Relaxed structures: Mn2CoAl

Films of Mn2CoAl with (110) faces were cut to different thicknesses. Each has the bulk's composition, and bare surfaces. The in-plane lattice was held at the bulk's, and all atoms relaxed.

The (110) surface of Mn2CoAl (F-43m), 4.0 Å film, spin-polarized, relaxed in PBEsol (VASP):
8
Lattice="5.6454 0 0 0 3.9919 0 0 0 14.9961" pbc="T T F"
Mn 4.327 0 6.02
Al 1.338 0 6.1
Mn 2.756 1.996 6.749
Co 0.047 1.996 6.82
Co 2.87 0 8.176
Mn 5.579 0 8.247
Al 4.161 1.996 8.896
Mn 1.504 1.996 8.976

The (110) surface of Mn2CoAl (F-43m), 6.0 Å film, spin-polarized, relaxed in PBEsol (VASP) (doubtful):
12
Lattice="5.6454 0 0 0 3.9919 0 0 0 16.9921" pbc="T T F"
Al 1.357 0 6.319
Mn 2.895 1.996 6.269
Mn 4.367 0 6.635
Co 5.575 1.996 6.664
Mn 0.03 0 8.496
Co 2.753 0 8.496
Mn 1.434 1.996 8.496
Al 4.088 1.996 8.496
Co 5.575 1.996 10.328
Mn 4.367 0 10.357
Al 1.357 0 10.673
Mn 2.895 1.996 10.723

The (110) surface of Mn2CoAl (F-43m), 8.0 Å film, spin-polarized, relaxed in PBEsol (VASP) (doubtful):
16
Lattice="5.6454 0 0 0 3.9919 0 0 0 18.9882" pbc="T T F"
Al 1.37 0 6.354
Mn 2.902 1.996 6.351
Mn 4.353 0 6.572
Co 5.562 1.996 6.624
Co 2.809 0 8.482
Mn 5.639 0 8.47
Mn 1.412 1.996 8.502
Al 4.18 1.996 8.511
Al 1.357 0 10.477
Mn 4.234 0 10.486
Mn 2.816 1.996 10.519
Co 5.632 1.996 10.506
Co 2.739 0 12.364
Mn 1.531 1.996 12.416
Mn 0.08 0 12.637
Al 4.193 1.996 12.634
